Relaxed structures: Zn4Se3Te

In Zn4Se3Te, a fraction x of the Se atoms was replaced by S. Every composition used one cell of 8 atoms with 3 of these sites, and the atoms and the lattice relaxed.

Zn4Se3Te (I-42m), relaxed in vdW-DF3-opt1 (Quantum ESPRESSO):
{"group": "I-42m", "cell": {"a": 5.758, "c": 11.497}, "sites": [["Se", "2b", 0, 0, 0.5], ["Se", "4d", 0, 0.5, 0.25], ["Te", "2a", 0, 0, 0], ["Zn", "8i", 0.2381, 0.2381, 0.6297]]}

Zn4Se3Te (I-42m), relaxed in r2SCAN+D4 (our DFT code):
{"group": "I-42m", "cell": {"a": 5.759, "c": 11.5}, "sites": [["Se", "2b", 0, 0, 0.5], ["Se", "4d", 0, 0.5, 0.25], ["Te", "2a", 0, 0, 0], ["Zn", "8i", 0.2383, 0.2383, 0.6296]]}

Zn4Se2STe (I-42m), relaxed in vdW-DF3-opt1 (Quantum ESPRESSO):
{"group": "I-42m", "cell": {"a": 5.687, "c": 11.342}, "sites": [["S", "2b", 0, 0, 0.5], ["Se", "4d", 0, 0.5, 0.25], ["Te", "2a", 0, 0, 0], ["Zn", "8i", 0.2297, 0.2297, 0.6264]]}

Zn4Se2STe (I-42m), relaxed in r2SCAN+D4 (our DFT code):
{"group": "I-42m", "cell": {"a": 5.688, "c": 11.35}, "sites": [["S", "2b", 0, 0, 0.5], ["Se", "4d", 0, 0.5, 0.25], ["Te", "2a", 0, 0, 0], ["Zn", "8i", 0.2301, 0.2301, 0.6263]]}

Zn4S3Te (I-42m), relaxed in r2SCAN (our DFT code):
{"group": "I-42m", "cell": {"a": 5.577, "c": 11.111}, "sites": [["S", "2b", 0, 0, 0.5], ["S", "4d", 0, 0.5, 0.25], ["Te", "2a", 0, 0, 0], ["Zn", "8i", 0.2306, 0.2306, 0.6328]]}

Zn4S3Te (I-42m), relaxed in vdW-DF3-opt1 (Quantum ESPRESSO):
{"group": "I-42m", "cell": {"a": 5.551, "c": 11.059}, "sites": [["S", "2b", 0, 0, 0.5], ["S", "4d", 0, 0.5, 0.25], ["Te", "2a", 0, 0, 0], ["Zn", "8i", 0.2301, 0.2301, 0.633]]}

Zn4S3Te (I-42m), relaxed in r2SCAN+D4 (our DFT code):
{"group": "I-42m", "cell": {"a": 5.555, "c": 11.067}, "sites": [["S", "2b", 0, 0, 0.5], ["S", "4d", 0, 0.5, 0.25], ["Te", "2a", 0, 0, 0], ["Zn", "8i", 0.2305, 0.2305, 0.6329]]}
